Crystal record: CuRu4 (C2/m)

CuRu4 was built from CuAl4 (C2/m; itself made from Al by substitution) by replacing Al by Ru.

Method
r2SCAN: meta-GGA DFT (VASP), gave the structure
PET-OMAD-S: machine-learned potential, relaxed for itself

Computing times, on virtual CPUs of a shared Intel Xeon server
Method | k-points | One run
r2SCAN (VASP) | 14×14×14 | not given
r2SCAN (GPAW) | 14×14×14 | 30 min on 8 CPUs
OFR2 (VASP) | 14×14×14 | not given
PET-OMAD-S | n/a | under 1 s on 1 CPU
PBEsol+DMFT (w2dynamics) | 14×14×14 | not given
One run is the wall time to compute the 5-atom cell from scratch, at fixed geometry with those k-points, plus any analysis of its bands, orbitals and charges, which differs between methods. DMFT's k-points and times are for primitive cells, which can have fewer atoms, and one run covers its bands and all the iterations of its loop.

The density of states is a broadened average over interpolated bands, and can be 20% or more from the value at the Fermi level itself.

Structure
{"space_group": "C2/m (No. 12)", "abc_angstrom": [8.837, 2.674, 6.478], "angles": [90, 119.42, 90], "sites": [["Ru", "4i", 0.598, 0, 0.401], ["Ru", "4i", 0.1939, 0, 0.7952], ["Cu", "2a", 0, 0, 0]]}

Stability
At 0 K, PET-OMAD-S finds no imaginary vibration in a supercell of 80 atoms. In r2SCAN it is unstable against its elements.

Properties
Formation energy (eV/atom): r2SCAN gives 0.197, PET-OMAD-S gives 0.220
Volume per atom (Å³): r2SCAN gives 13.33, PET-OMAD-S gives 13.07
Bulk modulus (GPa): PET-OMAD-S gives 257
Density of states within 0.4 eV of E_F (states/eV per atom): r2SCAN gives 0.99

It has no band gap in r2SCAN, and the states at the Fermi level are mainly Ru d. Dynamical mean-field theory (PBEsol+DMFT in w2dynamics; U = 9.4 eV and J = 0.98 eV on Cu d; U = 4.7 eV and J = 0.62 eV on Ru d) describes the paramagnet at 600 K. Such results depend on U and J. The paramagnet is a Fermi liquid. It has a mass enhancement of 1.2 and no large unscreened d moment.